Relaxed structures: NbMoS4

Superlattices of NbMoS4 and NbMoSe4 were built with (0001) interfaces. Each has n planes of S and then n of Se, and n was varied. Each stands free: its atoms and lattice relaxed, so the two kinds of layer share one in-plane lattice. The two pure crystals are given unstrained, in the same structure.

NbMoSe2S2 (P-6m2), 2 + 2 superlattice, relaxed in PBE+D3(BJ) (GPAW):
{"group": "P-6m2", "cell": {"a": 3.289, "c": 12.194}, "sites": [["Mo", "1d", "1/3", "2/3", 0.5], ["Nb", "1e", "2/3", "1/3", 0], ["S", "2h", "1/3", "2/3", 0.1285], ["Se", "2i", "2/3", "1/3", 0.3633]]}

NbMoSe2S2 (P3m1), 4 + 4 superlattice, relaxed in PBE+D3(BJ) (GPAW):
{"group": "P3m1", "cell": {"a": 3.282, "c": 24.569}, "sites": [["Mo", "1c", "2/3", "1/3", 0.2457], ["Mo", "1c", "2/3", "1/3", 0.7545], ["Nb", "1a", 0, 0, 0.5034], ["Nb", "1a", 0, 0, 0.9964], ["S", "1a", 0, 0, 0.6926], ["S", "1a", 0, 0, 0.8164], ["S", "1c", "2/3", "1/3", 0.0603], ["S", "1c", "2/3", "1/3", 0.9325], ["Se", "1a", 0, 0, 0.1776], ["Se", "1a", 0, 0, 0.3135], ["Se", "1c", "2/3", "1/3", 0.433], ["Se", "1c", "2/3", "1/3", 0.574]]}
